Relaxed structures: Mo2RhNi

Biaxial strain was applied to Mo2RhNi in the (001) plane. Positive strain is tensile. Indices refer to the conventional cell of the ordered crystal (Pmmn). The atoms and the rest of the lattice relaxed, so that the only stress is the imposed one.

Mo2RhNi (Pmmn), relaxed in PBEsol (VASP):
{"group": "Pmmn", "origin": 2, "cell": {"a": 4.325, "b": 5.288, "c": 4.725}, "sites": [["Mo", "4e", 0.25, 0.0034, 0.1721], ["Ni", "2a", 0.25, 0.25, 0.6686], ["Rh", "2b", 0.25, 0.75, 0.6583]]}

Mo2RhNi (Pmmn), +0.75% biaxial strain in the (001) plane, relaxed in r2SCAN (VASP):
{"group": "Pmmn", "origin": 2, "cell": {"a": 4.386, "b": 5.348, "c": 4.731}, "sites": [["Mo", "4e", 0.25, 0.0061, 0.1724], ["Ni", "2a", 0.25, 0.25, 0.6691], ["Rh", "2b", 0.25, 0.75, 0.6577]]}

Mo2RhNi (Pmmn), +0.75% biaxial strain in the (001) plane, relaxed in PBEsol (VASP):
{"group": "Pmmn", "origin": 2, "cell": {"a": 4.357, "b": 5.327, "c": 4.697}, "sites": [["Mo", "4e", 0.25, 0.0044, 0.1727], ["Ni", "2a", 0.25, 0.25, 0.6694], ["Rh", "2b", 0.25, 0.75, 0.6591]]}

Mo2RhNi (Pmmn), +1.5% biaxial strain in the (001) plane, relaxed in r2SCAN (VASP):
{"group": "Pmmn", "origin": 2, "cell": {"a": 4.419, "b": 5.388, "c": 4.704}, "sites": [["Mo", "4e", 0.25, 0.008, 0.1732], ["Ni", "2a", 0.25, 0.25, 0.6699], ["Rh", "2b", 0.25, 0.75, 0.6583]]}

Mo2RhNi (Pmmn), +1.5% biaxial strain in the (001) plane, relaxed in PBEsol (VASP):
{"group": "Pmmn", "origin": 2, "cell": {"a": 4.39, "b": 5.367, "c": 4.671}, "sites": [["Mo", "4e", 0.25, 0.0055, 0.1734], ["Ni", "2a", 0.25, 0.25, 0.6702], ["Rh", "2b", 0.25, 0.75, 0.6599]]}

Mo2RhNi (Pmmn), +2.25% biaxial strain in the (001) plane, relaxed in r2SCAN (VASP):
{"group": "Pmmn", "origin": 2, "cell": {"a": 4.451, "b": 5.428, "c": 4.677}, "sites": [["Mo", "4e", 0.25, 0.0098, 0.1741], ["Ni", "2a", 0.25, 0.25, 0.6706], ["Rh", "2b", 0.25, 0.75, 0.659]]}

Mo2RhNi (Pmmn), +2.25% biaxial strain in the (001) plane, relaxed in PBEsol (VASP):
{"group": "Pmmn", "origin": 2, "cell": {"a": 4.422, "b": 5.407, "c": 4.644}, "sites": [["Mo", "4e", 0.25, 0.0069, 0.1741], ["Ni", "2a", 0.25, 0.25, 0.6711], ["Rh", "2b", 0.25, 0.75, 0.6606]]}

Mo2RhNi (Pmmn), +2.25% biaxial strain in the (001) plane, other dimensions held, relaxed in r2SCAN (VASP):
{"group": "Pmmn", "origin": 2, "cell": {"a": 4.451, "b": 5.428, "c": 4.759}, "sites": [["Mo", "4e", 0.25, 0.0094, 0.1733], ["Ni", "2a", 0.25, 0.25, 0.6695], ["Rh", "2b", 0.25, 0.75, 0.6583]]}

Mo2RhNi (Pmmn), +2.25% biaxial strain in the (001) plane, other dimensions held, relaxed in PBEsol (VASP):
{"group": "Pmmn", "origin": 2, "cell": {"a": 4.422, "b": 5.407, "c": 4.725}, "sites": [["Mo", "4e", 0.25, 0.0063, 0.1733], ["Ni", "2a", 0.25, 0.25, 0.6701], ["Rh", "2b", 0.25, 0.75, 0.6599]]}
